Relaxed structures: SrCaZn2Si2

One point defect at a time was put into SrCaZn2Si2: Si vacancy; Ca vacancy; Sr vacancy. The perfect cell has 24 atoms. Its lattice was held, and the atoms relaxed.

SrCaZn2Si2 (P-3m1), relaxed in PBEsol:
{"group": "P-3m1", "cell": {"a": 4.212, "c": 8.471}, "sites": [["Ca", "1b", 0, 0, 0.5], ["Si", "2d", "1/3", "2/3", 0.7376], ["Sr", "1a", 0, 0, 0], ["Zn", "2d", "1/3", "2/3", 0.2671]]}

SrCaZn2Si2 (P-3m1), relaxed in r2SCAN+SOC:
{"group": "P-3m1", "cell": {"a": 4.238, "c": 8.636}, "sites": [["Ca", "1b", 0, 0, 0.5], ["Si", "2d", "1/3", "2/3", 0.7383], ["Sr", "1a", 0, 0, 0], ["Zn", "2d", "1/3", "2/3", 0.2663]]}

A neutral Si vacancy in SrCaZn2Si2 (P-3m1), 24-atom cell, relaxed in r2SCAN:
{"group": "P3m1", "cell": {"a": 8.473, "c": 8.642}, "sites": [["Ca", "1b", "1/3", "2/3", 0.492], ["Ca", "3d", 0.3344, 0.1672, 0.5006], ["Si", "1c", "2/3", "1/3", 0.2606], ["Si", "3d", 0.1656, 0.3312, 0.2634], ["Si", "3d", 0.5012, 0.0024, 0.7382], ["Sr", "1b", "1/3", "2/3", 0.0066], ["Sr", "3d", 0.3334, 0.1667, 0.9988], ["Zn", "1a", 0, 0, 0.2655], ["Zn", "1c", "2/3", "1/3", 0.7365], ["Zn", "3d", 0.1725, 0.345, 0.7347], ["Zn", "3d", 0.5007, 0.0014, 0.2647]]}

A neutral Si vacancy in SrCaZn2Si2 (P-3m1), 24-atom cell, relaxed in PBEsol:
{"group": "P3m1", "cell": {"a": 8.424, "c": 8.471}, "sites": [["Ca", "1b", "1/3", "2/3", 0.4936], ["Ca", "3d", 0.335, 0.1675, 0.5005], ["Si", "1c", "2/3", "1/3", 0.2606], ["Si", "3d", 0.1656, 0.3312, 0.2644], ["Si", "3d", 0.5012, 0.0023, 0.7377], ["Sr", "1b", "1/3", "2/3", 0.005], ["Sr", "3d", 0.3339, 0.1669, 0.999], ["Zn", "1a", 0, 0, 0.2659], ["Zn", "1c", "2/3", "1/3", 0.7359], ["Zn", "3d", 0.1704, 0.3407, 0.7335], ["Zn", "3d", 0.5006, 0.0011, 0.2654]]}

A neutral Si vacancy in SrCaZn2Si2 (P-3m1), 24-atom cell, relaxed in r2SCAN+SOC:
{"group": "P3m1", "cell": {"a": 8.475, "c": 8.636}, "sites": [["Ca", "1b", "1/3", "2/3", 0.4922], ["Ca", "3d", 0.3342, 0.1671, 0.5008], ["Si", "1c", "2/3", "1/3", 0.2605], ["Si", "3d", 0.1656, 0.3312, 0.2634], ["Si", "3d", 0.5011, 0.0021, 0.7382], ["Sr", "1b", "1/3", "2/3", 0.0063], ["Sr", "3d", 0.3333, 0.1667, 0.9986], ["Zn", "1a", 0, 0, 0.2656], ["Zn", "1c", "2/3", "1/3", 0.7363], ["Zn", "3d", 0.1721, 0.3441, 0.7345], ["Zn", "3d", 0.5007, 0.0014, 0.2649]]}

A neutral Ca vacancy in SrCaZn2Si2 (P-3m1), 24-atom cell, relaxed in r2SCAN:
{"group": "P-3m1", "cell": {"a": 8.473, "c": 8.642}, "sites": [["Ca", "3f", 0, 0.5, 0.5], ["Si", "2d", "1/3", "2/3", 0.2681], ["Si", "6i", 0.168, 0.336, 0.7414], ["Sr", "1a", 0, 0, 0], ["Sr", "3e", 0, 0.5, 0], ["Zn", "2d", "1/3", "2/3", 0.739], ["Zn", "6i", 0.1626, 0.3252, 0.2769]]}

A neutral Ca vacancy in SrCaZn2Si2 (P-3m1), 24-atom cell, relaxed in PBEsol:
{"group": "P-3m1", "cell": {"a": 8.424, "c": 8.471}, "sites": [["Ca", "3f", 0, 0.5, 0.5], ["Si", "2d", "1/3", "2/3", 0.2701], ["Si", "6i", 0.1677, 0.3354, 0.7395], ["Sr", "1a", 0, 0, 0], ["Sr", "3e", 0, 0.5, 0], ["Zn", "2d", "1/3", "2/3", 0.7364], ["Zn", "6i", 0.1625, 0.325, 0.28]]}

A neutral Ca vacancy in SrCaZn2Si2 (P-3m1), 24-atom cell, relaxed in r2SCAN+SOC:
{"group": "P-3m1", "cell": {"a": 8.475, "c": 8.636}, "sites": [["Ca", "3f", 0, 0.5, 0.5], ["Si", "2d", "1/3", "2/3", 0.2677], ["Si", "6i", 0.168, 0.336, 0.7412], ["Sr", "1a", 0, 0, 0], ["Sr", "3e", 0, 0.5, 0], ["Zn", "2d", "1/3", "2/3", 0.7385], ["Zn", "6i", 0.1626, 0.3253, 0.2768]]}

A neutral Sr vacancy in SrCaZn2Si2 (P-3m1), 24-atom cell, relaxed in r2SCAN:
{"group": "P-3m1", "cell": {"a": 8.473, "c": 8.642}, "sites": [["Ca", "1b", 0, 0, 0.5], ["Ca", "3f", 0, 0.5, 0.5], ["Si", "2d", "1/3", "2/3", 0.2543], ["Si", "6i", 0.1677, 0.3353, 0.7341], ["Sr", "3e", 0, 0.5, 0], ["Zn", "2d", "1/3", "2/3", 0.7302], ["Zn", "6i", 0.1638, 0.3275, 0.26]]}

A neutral Sr vacancy in SrCaZn2Si2 (P-3m1), 24-atom cell, relaxed in PBEsol:
{"group": "P-3m1", "cell": {"a": 8.424, "c": 8.471}, "sites": [["Ca", "1b", 0, 0, 0.5], ["Ca", "3f", 0, 0.5, 0.5], ["Si", "2d", "1/3", "2/3", 0.2547], ["Si", "6i", 0.1675, 0.335, 0.7325], ["Sr", "3e", 0, 0.5, 0], ["Zn", "2d", "1/3", "2/3", 0.7293], ["Zn", "6i", 0.1639, 0.3278, 0.2619]]}

A neutral Sr vacancy in SrCaZn2Si2 (P-3m1), 24-atom cell, relaxed in r2SCAN+SOC:
{"group": "P-3m1", "cell": {"a": 8.475, "c": 8.636}, "sites": [["Ca", "1b", 0, 0, 0.5], ["Ca", "3f", 0, 0.5, 0.5], ["Si", "2d", "1/3", "2/3", 0.2545], ["Si", "6i", 0.1676, 0.3351, 0.7346], ["Sr", "3e", 0, 0.5, 0], ["Zn", "2d", "1/3", "2/3", 0.7309], ["Zn", "6i", 0.1637, 0.3274, 0.2599]]}
